Cubic CrMo3Fe16Rh4 from first principles

CrMo3Fe16Rh4 was modelled from CrFe4Rh (F-43m) by replacing 75% of the Cr by Mo in an ordered pattern.

r2SCAN: meta-GGA DFT (our DFT code), gave the structure
MACE-MPA-0: machine-learned potential, relaxed for itself

Computing times, on virtual CPUs of a shared AMD EPYC server
Method | k-points | One run
r2SCAN (our DFT code) | 5×5×5 | 3.1 min on 2 CPUs
r2SCAN (VASP) | 5×5×5 | not given
r2SCAN (our DFT code, second run) | 5×5×5 | 2.1 min on 2 CPUs
MACE-MPA-0 | n/a | under 1 s on 1 CPU
PBEsol+DMFT (w2dynamics) | 6×6×6 | not given
One run is the wall time to compute the 24-atom cell from scratch, at fixed geometry with those k-points, plus any analysis of its bands, orbitals and charges, which differs between methods. DMFT's k-points and times are for primitive cells, which can have fewer atoms, and one run covers its bands and all the iterations of its loop.

r2SCAN tends to overstate a metal's moments. The spins were started parallel, and another order may lie lower.

{"space_group": "P-43m (No. 215)", "abc_angstrom": [6.738, 6.738, 6.738], "angles": [90, 90, 90], "sites": [["Mo", "3d", 0, 0, 0.5], ["Cr", "1b", 0.5, 0.5, 0.5], ["Fe", "12i", 0.1229, 0.3735, 0.6265], ["Fe", "4e", 0.1246, 0.1246, 0.8754], ["Rh", "4e", 0.2564, 0.2564, 0.2564]]}

Property | Method and value
Formation energy (eV/atom) | MACE-MPA-0 gives −0.014
Volume per atom (Å³) | MACE-MPA-0 gives 12.20
Bulk modulus (GPa) | MACE-MPA-0 gives 206

The hybrid HSE06 in our DFT code has no result, as its electronic state failed the program's own checks. Dynamical mean-field theory (PBEsol+DMFT in w2dynamics; U = 4.5 eV and J = 0.7 eV on Cr d; U = 6.6 eV and J = 0.82 eV on Fe d; U = 3.2 eV and J = 0.53 eV on Mo d; U = 4.5 eV and J = 0.67 eV on Rh d) describes the paramagnet at 600 K. Such results depend on U and J. The paramagnet is a metal whose carriers scatter off the localised d electrons of Cr, so no mass enhancement is given. It has unscreened d moments of up to 3.0 μB.

At 0 K, MACE-MPA-0 finds no imaginary vibration at the zone centre. In r2SCAN it is unstable against its elements.